Relaxed structures: Ga3AlP2As2

A uniaxial stress strained Ga3AlP2As2 along [1-100]. Positive strain is tensile. The atoms and the rest of the lattice relaxed, so that the only stress is the imposed one.

Ga3AlP2As2 (P3m1), relaxed in r2SCAN (our DFT code):
{"group": "P3m1", "cell": {"a": 3.922, "c": 12.929}, "sites": [["Al", "1a", 0, 0, 0.2459], ["As", "1a", 0, 0, 0.4365], ["As", "1a", 0, 0, 0.9367], ["Ga", "1a", 0, 0, 0.7464], ["Ga", "1c", "2/3", "1/3", 0.0037], ["Ga", "1c", "2/3", "1/3", 0.5041], ["P", "1c", "2/3", "1/3", 0.1873], ["P", "1c", "2/3", "1/3", 0.6874]]}

Ga3AlP2As2 (P3m1), relaxed in optB88-vdW (VASP):
{"group": "P3m1", "cell": {"a": 3.957, "c": 13.059}, "sites": [["Al", "1a", 0, 0, 0.2455], ["As", "1a", 0, 0, 0.4358], ["As", "1a", 0, 0, 0.9368], ["Ga", "1a", 0, 0, 0.7462], ["Ga", "1c", "2/3", "1/3", 0.0045], ["Ga", "1c", "2/3", "1/3", 0.504], ["P", "1c", "2/3", "1/3", 0.1881], ["P", "1c", "2/3", "1/3", 0.6872]]}

Ga3AlP2As2 (P3m1), +0.8% uniaxial strain along [1-100], relaxed in r2SCAN (our DFT code):
{"group": "Cm", "cell": {"a": 6.848, "b": 3.913, "c": 12.915, "beta": 90.01}, "sites": [["Al", "2a", 0.4998, 0.5, 0.7542], ["As", "2a", 0.0013, 0, 0.0632], ["As", "2a", 0.0013, 0, 0.5634], ["Ga", "2a", 0.3335, 0, 0.9964], ["Ga", "2a", 0.3335, 0, 0.4961], ["Ga", "2a", 0.4998, 0.5, 0.2537], ["P", "2a", 0.3321, 0, 0.8125], ["P", "2a", 0.3322, 0, 0.3125]]}

Ga3AlP2As2 (P3m1), +0.8% uniaxial strain along [1-100], relaxed in PBEsol (our DFT code):
{"group": "Cm", "cell": {"a": 6.837, "b": 3.906, "c": 12.883, "beta": 90.01}, "sites": [["Al", "2a", 0.4997, 0.5, 0.7544], ["As", "2a", 0.0013, 0, 0.0632], ["As", "2a", 0.0014, 0, 0.5632], ["Ga", "2a", 0.3334, 0, 0.9964], ["Ga", "2a", 0.3335, 0, 0.4959], ["Ga", "2a", 0.4998, 0.5, 0.2539], ["P", "2a", 0.3319, 0, 0.8126], ["P", "2a", 0.3322, 0, 0.3123]]}

Ga3AlP2As2 (P3m1), +0.8% uniaxial strain along [1-100], relaxed in optB88-vdW (VASP):
{"group": "Cm", "cell": {"a": 6.909, "b": 3.948, "c": 13.046, "beta": 90.01}, "sites": [["Al", "2a", 0.4997, 0.5, 0.7546], ["As", "2a", 0.0013, 0, 0.0631], ["As", "2a", 0.0013, 0, 0.5641], ["Ga", "2a", 0.3335, 0, 0.9956], ["Ga", "2a", 0.3335, 0, 0.4962], ["Ga", "2a", 0.4997, 0.5, 0.2539], ["P", "2a", 0.332, 0, 0.8118], ["P", "2a", 0.3322, 0, 0.3127]]}

Ga3AlP2As2 (P3m1), +1.6% uniaxial strain along [1-100], relaxed in r2SCAN (our DFT code):
{"group": "Cm", "cell": {"a": 6.902, "b": 3.904, "c": 12.901, "beta": 90.01}, "sites": [["Al", "2a", 0.4995, 0.5, 0.7544], ["As", "2a", 0.0024, 0, 0.063], ["As", "2a", 0.0025, 0, 0.5633], ["Ga", "2a", 0.3336, 0, 0.9965], ["Ga", "2a", 0.3337, 0, 0.4963], ["Ga", "2a", 0.4996, 0.5, 0.2538], ["P", "2a", 0.3308, 0, 0.8124], ["P", "2a", 0.3312, 0, 0.3124]]}

Ga3AlP2As2 (P3m1), +1.6% uniaxial strain along [1-100], relaxed in PBEsol (our DFT code):
{"group": "Cm", "cell": {"a": 6.891, "b": 3.897, "c": 12.867, "beta": 90.01}, "sites": [["Al", "2a", 0.4994, 0.5, 0.7546], ["As", "2a", 0.0025, 0, 0.0631], ["As", "2a", 0.0027, 0, 0.5631], ["Ga", "2a", 0.3336, 0, 0.9965], ["Ga", "2a", 0.3337, 0, 0.4961], ["Ga", "2a", 0.4996, 0.5, 0.254], ["P", "2a", 0.3306, 0, 0.8124], ["P", "2a", 0.3311, 0, 0.3122]]}

Ga3AlP2As2 (P3m1), +1.6% uniaxial strain along [1-100], relaxed in optB88-vdW (VASP):
{"group": "Cm", "cell": {"a": 6.963, "b": 3.939, "c": 13.032, "beta": 90.01}, "sites": [["Al", "2a", 0.4994, 0.5, 0.7547], ["As", "2a", 0.0025, 0, 0.0629], ["As", "2a", 0.0026, 0, 0.564], ["Ga", "2a", 0.3337, 0, 0.9957], ["Ga", "2a", 0.3337, 0, 0.4964], ["Ga", "2a", 0.4995, 0.5, 0.254], ["P", "2a", 0.3308, 0, 0.8116], ["P", "2a", 0.3311, 0, 0.3126]]}

Ga3AlP2As2 (P3m1), +2.4% uniaxial strain along [1-100], relaxed in r2SCAN (our DFT code):
{"group": "Cm", "cell": {"a": 6.957, "b": 3.896, "c": 12.887, "beta": 90.01}, "sites": [["Al", "2a", 0.4993, 0.5, 0.7545], ["As", "2a", 0.0036, 0, 0.0629], ["As", "2a", 0.0037, 0, 0.5632], ["Ga", "2a", 0.3337, 0, 0.9966], ["Ga", "2a", 0.3338, 0, 0.4964], ["Ga", "2a", 0.4993, 0.5, 0.2539], ["P", "2a", 0.3297, 0, 0.8122], ["P", "2a", 0.3302, 0, 0.3123]]}

Ga3AlP2As2 (P3m1), +2.4% uniaxial strain along [1-100], relaxed in PBEsol (our DFT code):
{"group": "Cm", "cell": {"a": 6.945, "b": 3.888, "c": 12.851, "beta": 90.02}, "sites": [["Al", "2a", 0.4991, 0.5, 0.7548], ["As", "2a", 0.0037, 0, 0.0629], ["As", "2a", 0.0039, 0, 0.563], ["Ga", "2a", 0.3337, 0, 0.9966], ["Ga", "2a", 0.3339, 0, 0.4963], ["Ga", "2a", 0.4994, 0.5, 0.2541], ["P", "2a", 0.3294, 0, 0.8122], ["P", "2a", 0.3301, 0, 0.3121]]}

Ga3AlP2As2 (P3m1), +2.4% uniaxial strain along [1-100], relaxed in optB88-vdW (VASP):
{"group": "Cm", "cell": {"a": 7.018, "b": 3.93, "c": 13.017, "beta": 90.02}, "sites": [["Al", "2a", 0.4991, 0.5, 0.7549], ["As", "2a", 0.0037, 0, 0.0628], ["As", "2a", 0.0038, 0, 0.5639], ["Ga", "2a", 0.3338, 0, 0.9958], ["Ga", "2a", 0.3339, 0, 0.4965], ["Ga", "2a", 0.4992, 0.5, 0.2541], ["P", "2a", 0.3296, 0, 0.8115], ["P", "2a", 0.3301, 0, 0.3125]]}

Ga3AlP2As2 (P3m1), +2.4% uniaxial strain along [1-100], other dimensions held, relaxed in r2SCAN (our DFT code):
{"group": "Cm", "cell": {"a": 6.957, "b": 3.922, "c": 12.929, "beta": 90.0}, "sites": [["Al", "2a", 0.4994, 0.5, 0.7545], ["As", "2a", 0.0027, 0, 0.0628], ["As", "2a", 0.0028, 0, 0.5631], ["Ga", "2a", 0.3337, 0, 0.9966], ["Ga", "2a", 0.3338, 0, 0.4965], ["Ga", "2a", 0.4995, 0.5, 0.2539], ["P", "2a", 0.3305, 0, 0.8122], ["P", "2a", 0.3309, 0, 0.3123]]}

Ga3AlP2As2 (P3m1), +2.4% uniaxial strain along [1-100], other dimensions held, relaxed in PBEsol (our DFT code):
{"group": "Cm", "cell": {"a": 6.945, "b": 3.916, "c": 12.898, "beta": 90.0}, "sites": [["Al", "2a", 0.4993, 0.5, 0.7547], ["As", "2a", 0.0029, 0, 0.0629], ["As", "2a", 0.003, 0, 0.563], ["Ga", "2a", 0.3337, 0, 0.9966], ["Ga", "2a", 0.3338, 0, 0.4963], ["Ga", "2a", 0.4994, 0.5, 0.2541], ["P", "2a", 0.3303, 0, 0.8123], ["P", "2a", 0.3308, 0, 0.3121]]}

Ga3AlP2As2 (P3m1), +2.4% uniaxial strain along [1-100], other dimensions held, relaxed in optB88-vdW (VASP):
{"group": "Cm", "cell": {"a": 7.018, "b": 3.957, "c": 13.059, "beta": 90.0}, "sites": [["Al", "2a", 0.4993, 0.5, 0.7549], ["As", "2a", 0.0029, 0, 0.0627], ["As", "2a", 0.0029, 0, 0.5639], ["Ga", "2a", 0.3337, 0, 0.9959], ["Ga", "2a", 0.3338, 0, 0.4966], ["Ga", "2a", 0.4994, 0.5, 0.2541], ["P", "2a", 0.3305, 0, 0.8115], ["P", "2a", 0.3309, 0, 0.3126]]}
